Relaxed structures: PtS

Films of PtS with (101) faces were cut to different thicknesses. Each has the bulk's composition, and bare surfaces. The in-plane lattice was held at the bulk's, and all atoms relaxed.

The (101) surface of PtS (P42/mmc), 6.0 Å film, relaxed in r2SCAN (VASP):
8
Lattice="7.0408 0 0 0 3.4963 0 0 0 17.5223" pbc="T T F"
S 3.779 0 6.585
Pt 5.258 1.748 7.038
S 6.711 0 7.397
Pt 1.909 0 7.858
Pt 6.958 0 9.664
S 2.156 0 10.125
Pt 3.609 1.748 10.484
S 5.088 0 10.938
